Relaxed structures: Ba2AuCu

Films of Ba2AuCu with (010) faces were cut to different thicknesses. Each has the bulk's composition, and bare surfaces. Indices refer to the conventional cell of the ordered crystal (Amm2). The in-plane lattice was held at the bulk's, and all atoms relaxed.

Ba2AuCu (Amm2), relaxed in PBEsol:
{"group": "Amm2", "cell": {"a": 4.584, "b": 4.527, "c": 12.092}, "sites": [["Au", "2b", 0.5, 0, 0.5771], ["Ba", "2a", 0, 0, 0.9992], ["Ba", "2b", 0.5, 0, 0.2763], ["Cu", "2a", 0, 0, 0.6937]]}

The (010) surface of Ba2AuCu (Amm2), 4.5 Å film, relaxed in PBEsol:
8
Lattice="12.0899 0 0 0 4.584 0 0 0 15.2636" pbc="T T F"
Ba 6.399 0 6.072
Ba 2.297 2.292 6.249
Cu 9.821 0 7.336
Au 11.148 2.292 7.413
Cu 3.776 0 7.928
Au 5.103 2.292 7.851
Ba 8.342 2.292 9.015
Ba 0.354 0 9.192

The (010) surface of Ba2AuCu (Amm2), 4.5 Å film, relaxed in r2SCAN:
8
Lattice="12.3647 0 0 0 4.6531 0 0 0 15.2636" pbc="T T F"
Ba 6.525 0 6.009
Ba 2.347 2.327 6.239
Cu 10.06 0 7.345
Au 11.407 2.327 7.44
Au 5.225 2.327 7.824
Cu 3.878 0 7.918
Ba 8.529 2.327 9.024
Ba 0.342 0 9.254

The (010) surface of Ba2AuCu (Amm2), 6.8 Å film, relaxed in PBEsol:
12
Lattice="12.0899 0 0 0 4.584 0 0 0 17.5273" pbc="T T F"
Cu 9.852 0 6.628
Ba 2.505 2.292 6.596
Au 11.155 2.292 6.619
Ba 6.191 0 6.656
Cu 3.621 0 8.764
Ba 12.051 0 8.764
Au 5.059 2.292 8.764
Ba 8.86 2.292 8.764
Ba 6.191 0 10.871
Cu 9.852 0 10.9
Ba 2.505 2.292 10.932
Au 11.155 2.292 10.908

The (010) surface of Ba2AuCu (Amm2), 6.8 Å film, relaxed in r2SCAN:
12
Lattice="12.3647 0 0 0 4.6531 0 0 0 17.5273" pbc="T T F"
Ba 2.568 2.327 6.527
Ba 6.317 0 6.597
Cu 10.077 0 6.585
Au 11.418 2.327 6.591
Cu 3.698 0 8.764
Ba 12.322 0 8.764
Au 5.169 2.327 8.764
Ba 9.067 2.327 8.764
Ba 6.317 0 10.931
Cu 10.077 0 10.943
Au 11.418 2.327 10.936
Ba 2.568 2.327 11

The (010) surface of Ba2AuCu (Amm2), 9.1 Å film, relaxed in PBEsol:
16
Lattice="12.0899 0 0 0 4.584 0 0 0 19.7909" pbc="T T F"
Ba 6.298 0 6.438
Ba 2.401 2.292 6.452
Cu 9.886 0 6.865
Au 11.158 2.292 6.88
Cu 3.673 0 8.403
Au 5.059 2.292 8.382
Ba 8.803 2.292 8.923
Ba 12.054 0 9.024
Ba 6.009 0 10.767
Ba 2.758 2.292 10.868
Cu 9.718 0 11.388
Au 11.104 2.292 11.409
Cu 3.841 0 12.926
Au 5.113 2.292 12.911
Ba 8.446 2.292 13.339
Ba 0.253 0 13.353

The (010) surface of Ba2AuCu (Amm2), 11.3 Å film, relaxed in PBEsol:
20
Lattice="12.0899 0 0 0 4.584 0 0 0 22.0546" pbc="T T F"
Ba 6.229 0 6.549
Ba 2.473 2.292 6.487
Cu 9.858 0 6.743
Au 11.149 2.292 6.747
Cu 3.665 0 8.566
Au 5.055 2.292 8.567
Ba 0.038 0 8.833
Ba 8.771 2.292 8.813
Ba 5.96 0 11.027
Cu 9.75 0 11.027
Ba 2.764 2.292 11.027
Au 11.196 2.292 11.027
Ba 0.038 0 13.221
Ba 8.771 2.292 13.242
Cu 3.665 0 13.489
Au 5.055 2.292 13.488
Cu 9.858 0 15.312
Au 11.149 2.292 15.308
Ba 6.229 0 15.506
Ba 2.473 2.292 15.567

The (010) surface of Ba2AuCu (Amm2), 11.3 Å film, relaxed in r2SCAN:
20
Lattice="12.3647 0 0 0 4.6531 0 0 0 22.0546" pbc="T T F"
Ba 2.531 2.327 6.377
Ba 6.355 0 6.457
Cu 10.097 0 6.649
Au 11.412 2.327 6.665
Cu 3.748 0 8.512
Au 5.153 2.327 8.518
Ba 0.028 0 8.787
Ba 8.989 2.327 8.757
Ba 6.082 0 11.027
Cu 9.986 0 11.027
Ba 2.831 2.327 11.027
Au 11.443 2.327 11.027
Ba 0.028 0 13.267
Ba 8.989 2.327 13.297
Cu 3.748 0 13.543
Au 5.153 2.327 13.537
Cu 10.097 0 15.406
Au 11.412 2.327 15.39
Ba 6.355 0 15.598
Ba 2.531 2.327 15.677
